Crystal record: Al3B3P4As2 (P3m1)

The starting structure is that of AlP (F-43m), with 1/2 of the Al replaced by B and 1/3 of the P replaced by As in one ordered arrangement.

Method
r2SCAN: meta-GGA DFT (our DFT code), gave the structure
HSE06: hybrid DFT (our DFT code), relaxed for itself
PBEsol: plane-wave DFT (our DFT code), relaxed for itself

Computing times, on virtual CPUs of a shared AMD EPYC server
Method | k-points | One run
r2SCAN (our DFT code) | 8×8×2 | 45 s on 1 CPU
r2SCAN (VASP) | 8×8×2 | not given
PBEsol (our DFT code) | 8×8×2 | 23 s on 1 CPU
TASK (VASP) | 8×8×2 | not given
MS2 (VASP) | 8×8×2 | not given
HISS (our DFT code) | 8×8×2 | 2 min on 2 CPUs
HSE06 (our DFT code) | 8×8×2 | 1.7 min on 2 CPUs
One run is the wall time to compute the 12-atom cell from scratch, at fixed geometry with those k-points, plus any analysis of its bands, orbitals and charges, which differs between methods.

The formation energy's elemental references include orthorhombic P.

Structure
data_Al3B3P4As2
_symmetry_space_group_name_H-M 'P3m1'
_symmetry_Int_Tables_number 156
_cell_length_a 3.585
_cell_length_b 3.585
_cell_length_c 18.041
_cell_angle_alpha 90
_cell_angle_beta 90
_cell_angle_gamma 120
loop_
_atom_site_label
_atom_site_fract_x
_atom_site_fract_y
_atom_site_fract_z
B1 0 0 0.0081
B2 0.3333 0.6667 0.1505
B3 0 0 0.4982
Al1 0.6667 0.3333 0.3246
Al2 0.3333 0.6667 0.6631
Al3 0.6667 0.3333 0.8458
P1 0.3333 0.6667 0.0424
P2 0.3333 0.6667 0.5316
P3 0.6667 0.3333 0.7159
P4 0 0 0.8986
As1 0.6667 0.3333 0.1882
As2 0 0 0.3831

Stability
At 0 K, PBEsol finds no imaginary vibration at the zone centre.

Properties
Band gap (eV): r2SCAN gives 0.64, HSE06 gives 0.86, PBEsol gives 0.09
Formation energy (eV/atom): r2SCAN gives −0.249, HSE06 gives −0.240, PBEsol gives −0.145
Volume per atom (Å³): r2SCAN gives 16.73, HSE06 gives 16.60, PBEsol gives 16.52
Bulk modulus (GPa): r2SCAN gives 104, HSE06 gives 107, PBEsol gives 101

In r2SCAN the gap is indirect; the valence edge is mainly As p; the conduction edge is mainly Al p, B p and P s. The hybrid HISS in our DFT code disagrees on the band gap, giving 1.16 eV.